SmLaSb2Te2 (P4mm)

The starting structure is that of LaSbTe (P4/nmm), with half of the La replaced by Sm in one ordered arrangement.

VASP relaxed the cell in PBEsol, with PBE PAW potentials (Sb, Te, La, Sm), a 500 eV cutoff, Gaussian smearing of 0.1 eV. A copy was also relaxed with the machine-learned potential PET-OMat-S.

Computing times, on virtual CPUs of a shared server
Method | k-points | One run
PBEsol (VASP) | 8×8×4 | 3 min on 16 CPUs
PET-OMat-S | n/a | under 1 s on 1 CPU
One run is the wall time to compute the 6-atom cell from scratch, at fixed geometry with those k-points, plus any analysis of its bands, orbitals and charges, which differs between methods.

The density of states is a broadened average over interpolated bands, and can be 20% or more from the value at the Fermi level itself. PBEsol: Without U the 4f levels lie too near the Fermi level. The spins were started parallel, and another order may lie lower. The k-mesh alone can make changes of about 3% in the density of states, so its trend here is hardly resolved.

The crystal is tetragonal (P4mm). Its primitive cell in JSON:
{"lattice_angstrom": [[0.0, 0.0, 4.3406], [-4.3406, 0.0, 0.0], [0.0, -9.301, 0.0]], "species": ["Sb", "Sb", "Te", "Te", "La", "Sm"], "fractional": [[0.0, 0.5, 0.9967], [0.5, 0.0, 0.9967], [0.0, 0.0, 0.3712], [0.5, 0.5, 0.6376], [0.5, 0.5, 0.2784], [0.0, 0.0, 0.7193]]}

Property | PBEsol | PET-OMat-S
Formation energy (eV/atom) | −1.192 | −1.216
Spin moment per atom (μB) | 0.87 | n/a
Volume per atom (Å³) | 29.21 | 30.43
Bulk modulus (GPa) | n/a | 54
Density of states at E_F (states/eV per atom) | 1.48 | n/a

It has no band gap in PBEsol, and the states at the Fermi level are mainly Sm f.

At 0 K, PET-OMat-S finds no imaginary vibration in a supercell of 24 atoms.